Relaxed structures: Ti3C2Si

Biaxial strain was applied to Ti3C2Si in the (10-10) plane. Positive strain is tensile. The atoms and the rest of the lattice relaxed, so that the only stress is the imposed one.

Ti3C2Si (P63/mmc), relaxed in r2SCAN:
{"group": "P6_3/mmc", "cell": {"a": 3.067, "c": 17.685}, "sites": [["C", "4f", "1/3", "2/3", 0.5725], ["Si", "2b", 0, 0, 0.25], ["Ti", "2a", 0, 0, 0], ["Ti", "4f", "1/3", "2/3", 0.135]]}

Ti3C2Si (P63/mmc), relaxed in HSE06:
{"group": "P6_3/mmc", "cell": {"a": 3.048, "c": 17.622}, "sites": [["C", "4f", "1/3", "2/3", 0.5723], ["Si", "2b", 0, 0, 0.25], ["Ti", "2a", 0, 0, 0], ["Ti", "4f", "1/3", "2/3", 0.1346]]}

Ti3C2Si (P63/mmc), relaxed in HSEsol:
{"group": "P6_3/mmc", "cell": {"a": 3.029, "c": 17.52}, "sites": [["C", "4f", "1/3", "2/3", 0.5723], ["Si", "2b", 0, 0, 0.25], ["Ti", "2a", 0, 0, 0], ["Ti", "4f", "1/3", "2/3", 0.1346]]}

Ti3C2Si (P63/mmc), +1% biaxial strain in the (10-10) plane, relaxed in r2SCAN:
{"group": "Cmcm", "cell": {"a": 3.098, "b": 5.287, "c": 17.862}, "sites": [["C", "8f", 0, 0.3333, 0.0723], ["Si", "4c", 0, 0.0017, 0.25], ["Ti", "4a", 0, 0, 0], ["Ti", "8f", 0, 0.3329, 0.6344]]}

Ti3C2Si (P63/mmc), +1% biaxial strain in the (10-10) plane, relaxed in PBEsol:
{"group": "Cmcm", "cell": {"a": 3.073, "b": 5.243, "c": 17.759}, "sites": [["C", "8f", 0, 0.3335, 0.0719], ["Si", "4c", 0, 0.0023, 0.25], ["Ti", "4a", 0, 0, 0], ["Ti", "8f", 0, 0.3325, 0.6343]]}

Ti3C2Si (P63/mmc), +1% biaxial strain in the (10-10) plane, relaxed in HSE06:
{"group": "Cmcm", "cell": {"a": 3.079, "b": 5.254, "c": 17.798}, "sites": [["C", "8f", 0, 0.3333, 0.0721], ["Si", "4c", 0, 0.0017, 0.25], ["Ti", "4a", 0, 0, 0], ["Ti", "8f", 0, 0.3331, 0.634]]}

Ti3C2Si (P63/mmc), +1% biaxial strain in the (10-10) plane, relaxed in HSEsol:
{"group": "Cmcm", "cell": {"a": 3.059, "b": 5.22, "c": 17.696}, "sites": [["C", "8f", 0, 0.3333, 0.0721], ["Si", "4c", 0, 0.0019, 0.25], ["Ti", "4a", 0, 0, 0], ["Ti", "8f", 0, 0.3329, 0.6341]]}

Ti3C2Si (P63/mmc), +2% biaxial strain in the (10-10) plane, relaxed in r2SCAN:
{"group": "Cmcm", "cell": {"a": 3.129, "b": 5.262, "c": 18.039}, "sites": [["C", "8f", 0, 0.3332, 0.0721], ["Si", "4c", 0, 0.003, 0.25], ["Ti", "4a", 0, 0, 0], ["Ti", "8f", 0, 0.3326, 0.6338]]}

Ti3C2Si (P63/mmc), +2% biaxial strain in the (10-10) plane, relaxed in PBEsol:
{"group": "Cmcm", "cell": {"a": 3.103, "b": 5.218, "c": 17.934}, "sites": [["C", "8f", 0, 0.3336, 0.0717], ["Si", "4c", 0, 0.0043, 0.25], ["Ti", "4a", 0, 0, 0], ["Ti", "8f", 0, 0.3318, 0.6337]]}

Ti3C2Si (P63/mmc), +2% biaxial strain in the (10-10) plane, relaxed in HSE06:
{"group": "Cmcm", "cell": {"a": 3.109, "b": 5.231, "c": 17.974}, "sites": [["C", "8f", 0, 0.3332, 0.0719], ["Si", "4c", 0, 0.0029, 0.25], ["Ti", "4a", 0, 0, 0], ["Ti", "8f", 0, 0.3329, 0.6334]]}

Ti3C2Si (P63/mmc), +2% biaxial strain in the (10-10) plane, relaxed in HSEsol:
{"group": "Cmcm", "cell": {"a": 3.089, "b": 5.196, "c": 17.871}, "sites": [["C", "8f", 0, 0.3333, 0.0719], ["Si", "4c", 0, 0.0034, 0.25], ["Ti", "4a", 0, 0, 0], ["Ti", "8f", 0, 0.3325, 0.6335]]}

Ti3C2Si (P63/mmc), +3% biaxial strain in the (10-10) plane, relaxed in r2SCAN:
{"group": "Cmcm", "cell": {"a": 3.159, "b": 5.239, "c": 18.216}, "sites": [["C", "8f", 0, 0.333, 0.0719], ["Si", "4c", 0, 0.0038, 0.25], ["Ti", "4a", 0, 0, 0], ["Ti", "8f", 0, 0.3324, 0.6331]]}

Ti3C2Si (P63/mmc), +3% biaxial strain in the (10-10) plane, relaxed in PBEsol:
{"group": "Cmcm", "cell": {"a": 3.134, "b": 5.194, "c": 18.11}, "sites": [["C", "8f", 0, 0.3337, 0.0715], ["Si", "4c", 0, 0.0058, 0.25], ["Ti", "4a", 0, 0, 0], ["Ti", "8f", 0, 0.3312, 0.633]]}

Ti3C2Si (P63/mmc), +3% biaxial strain in the (10-10) plane, relaxed in HSE06:
{"group": "Cmcm", "cell": {"a": 3.14, "b": 5.209, "c": 18.15}, "sites": [["C", "8f", 0, 0.333, 0.0718], ["Si", "4c", 0, 0.0036, 0.25], ["Ti", "4a", 0, 0, 0], ["Ti", "8f", 0, 0.3328, 0.6328]]}

Ti3C2Si (P63/mmc), +3% biaxial strain in the (10-10) plane, relaxed in HSEsol:
{"group": "Cmcm", "cell": {"a": 3.12, "b": 5.175, "c": 18.046}, "sites": [["C", "8f", 0, 0.3333, 0.0717], ["Si", "4c", 0, 0.0043, 0.25], ["Ti", "4a", 0, 0, 0], ["Ti", "8f", 0, 0.3323, 0.6329]]}

Ti3C2Si (P63/mmc), +3% biaxial strain in the (10-10) plane, other dimensions held, relaxed in r2SCAN:
{"group": "Cmcm", "cell": {"a": 3.159, "b": 5.313, "c": 18.216}, "sites": [["C", "8f", 0, 0.3329, 0.0719], ["Si", "4c", 0, 0.0019, 0.25], ["Ti", "4a", 0, 0, 0], ["Ti", "8f", 0, 0.3331, 0.6329]]}

Ti3C2Si (P63/mmc), +3% biaxial strain in the (10-10) plane, other dimensions held, relaxed in PBEsol:
{"group": "Cmcm", "cell": {"a": 3.134, "b": 5.269, "c": 18.11}, "sites": [["C", "8f", 0, 0.3333, 0.0715], ["Si", "4c", 0, 0.0033, 0.25], ["Ti", "4a", 0, 0, 0], ["Ti", "8f", 0, 0.3322, 0.6327]]}

Ti3C2Si (P63/mmc), +3% biaxial strain in the (10-10) plane, other dimensions held, relaxed in HSE06:
{"group": "Cmcm", "cell": {"a": 3.14, "b": 5.28, "c": 18.15}, "sites": [["C", "8f", 0, 0.3329, 0.0718], ["Si", "4c", 0, 0.0018, 0.25], ["Ti", "4a", 0, 0, 0], ["Ti", "8f", 0, 0.3333, 0.6325]]}

Ti3C2Si (P63/mmc), +3% biaxial strain in the (10-10) plane, other dimensions held, relaxed in HSEsol:
{"group": "Cmcm", "cell": {"a": 3.12, "b": 5.246, "c": 18.046}, "sites": [["C", "8f", 0, 0.3331, 0.0717], ["Si", "4c", 0, 0.0023, 0.25], ["Ti", "4a", 0, 0, 0], ["Ti", "8f", 0, 0.333, 0.6326]]}
